Computed properties of Au3In2Sb (Cmcm)

The starting structure is a calculated one from the Alexandria database (agm002281732).

Method
Our DFT code relaxed the cell in r2SCAN, with our DFT code's soft PAW datasets, plane waves to 500 eV, Gaussian smearing of 0.1 eV. A copy was also relaxed with PBEsol (our DFT code) and the machine-learned potential PET-OMat-S.

Computing times, on virtual CPUs of a shared AMD EPYC server
Method | k-points | One run
r2SCAN (our DFT code) | 5×5×5 | 90 s on 1 CPU
r2SCAN (VASP) | 5×5×5 | not given
PBEsol (our DFT code) | 5×5×5 | 61 s on 1 CPU
MGGAC (VASP) | 5×5×5 | not given
r2SCAN+SOC (our DFT code) | 5×5×5 | 67 s on 4 CPUs
HSEsol (our DFT code) | 5×5×5 | 76 s on 8 CPUs
HSE06 (our DFT code) | 5×5×5 | 80 s on 8 CPUs
PET-OMat-S | n/a | under 1 s on 1 CPU
One run is the wall time to compute the 12-atom cell from scratch, at fixed geometry with those k-points, plus any analysis of its bands, orbitals and charges, which differs between methods.

The density of states is a broadened average over interpolated bands, and can be 20% or more from the value at the Fermi level itself.

Structure
data_Au3In2Sb
_symmetry_space_group_name_H-M 'Cmcm'
_symmetry_Int_Tables_number 63
_cell_length_a 13.037
_cell_length_b 7.477
_cell_length_c 5.605
_cell_angle_alpha 90
_cell_angle_beta 90
_cell_angle_gamma 90
loop_
_atom_site_label
_atom_site_fract_x
_atom_site_fract_y
_atom_site_fract_z
In1 0.3309 0.3369 0.25
Sb1 0 0.325 0.25
Au1 0 0 0
Au2 0.3332 0 0

Stability
At 0 K, PBEsol finds no imaginary vibration at the zone centre.

Properties
Formation energy (eV/atom): r2SCAN gives −0.200, PBEsol gives −0.179, PET-OMat-S gives −0.187
Volume per atom (Å³): r2SCAN gives 22.76, PBEsol gives 22.26, PET-OMat-S gives 23.62
Bulk modulus (GPa): PBEsol gives 91, PET-OMat-S gives 64
Density of states within 0.4 eV of E_F (states/eV per atom): r2SCAN gives 0.35, PBEsol gives 0.37
Shear modulus (GPa): PBEsol gives 21, PET-OMat-S gives 11
Debye temperature from elasticity (K): PBEsol gives 160, PET-OMat-S gives 116
Highest phonon at Γ (cm⁻¹): PBEsol gives 178, PET-OMat-S gives 161

It has no band gap in r2SCAN. It has none in HSEsol or HSE06 either.